Relaxed structures: GeSiO4

In GeSiO4, a fraction x of the Ge atoms was replaced by Sn. Every composition used one cell of 12 atoms with 2 of these sites, and the atoms and the lattice relaxed.

GeSiO4 (Cc), relaxed in r2SCAN (VASP):
{"group": "Cc", "cell": {"a": 9.087, "b": 4.835, "c": 8.775, "beta": 114.44}, "sites": [["Ge", "4a", 0.1879, 0.1, 0.313], ["O", "4a", 0.1903, 0.3455, 0.1686], ["O", "4a", 0.2535, 0.246, 0.5087], ["O", "4a", 0.3136, 0.1783, 0.8268], ["O", "4a", 0.4925, 0.4738, 0.2471], ["Si", "4a", 0.3122, 0.3988, 0.6858]]}

GeSiO4 (Cc), relaxed in PBEsol (VASP):
{"group": "Cc", "cell": {"a": 9.051, "b": 4.902, "c": 8.922, "beta": 113.73}, "sites": [["Ge", "4a", 0.188, 0.1154, 0.3126], ["O", "4a", 0.1889, 0.3662, 0.1742], ["O", "4a", 0.2531, 0.2445, 0.5083], ["O", "4a", 0.3152, 0.1561, 0.8215], ["O", "4a", 0.4928, 0.4871, 0.2472], ["Si", "4a", 0.312, 0.3834, 0.6861]]}

SnGeSi2O8 (P1), relaxed in r2SCAN (VASP):
12
Lattice="4.673 -2.5143 -0.0491 4.6273 2.4318 -0.0486 -3.5984 0.0331 8.1843" pbc="T T T"
O 5.947 0.91 1.35
Ge 6.929 -0.521 1.415
O -0.758 0.029 1.944
Si 0.684 -0.483 2.479
O 1.639 0.835 2.615
O 0.58 -1.19 3.907
O 3.773 -1.05 5.43
Sn 5.023 0.42 5.574
O 1.989 2.153 6.291
Si -1.253 0.467 6.728
O -0.113 -0.666 6.925
O 3.322 -1.141 8.002

SnGeSi2O8 (P1), relaxed in PBEsol (VASP):
12
Lattice="4.6335 -2.5226 -0.0515 4.6117 2.4834 -0.0392 -3.5688 0.0359 8.3642" pbc="T T T"
O 5.83 0.841 1.407
Ge 6.859 -0.562 1.453
O -0.795 -0.009 2.025
Si 0.656 -0.555 2.531
O 1.648 0.747 2.618
O 0.588 -1.224 3.99
O 3.742 -0.921 5.593
Sn 5.016 0.536 5.714
O 2.027 2.269 6.431
Si -1.209 0.561 6.876
O -0.041 -0.565 7.043
O 3.33 -1.1 8.187

SnSiO4 (Cc), relaxed in r2SCAN (VASP):
{"group": "Cc", "cell": {"a": 9.659, "b": 5.031, "c": 8.879, "beta": 114.91}, "sites": [["O", "4a", 0.1953, 0.3265, 0.1512], ["O", "4a", 0.2548, 0.2333, 0.5258], ["O", "4a", 0.3158, 0.2434, 0.8397], ["O", "4a", 0.4812, 0.45, 0.2364], ["Si", "4a", 0.3131, 0.4251, 0.6852], ["Sn", "4a", 0.1898, 0.0684, 0.3118]]}

SnSiO4 (Cc), relaxed in PBEsol (VASP):
{"group": "Cc", "cell": {"a": 9.592, "b": 5.079, "c": 8.995, "beta": 114.36}, "sites": [["O", "4a", 0.1928, 0.3435, 0.1544], ["O", "4a", 0.2529, 0.2234, 0.5269], ["O", "4a", 0.3193, 0.2272, 0.8387], ["O", "4a", 0.4812, 0.4574, 0.2338], ["Si", "4a", 0.3132, 0.4121, 0.6856], ["Sn", "4a", 0.1905, 0.0802, 0.3106]]}
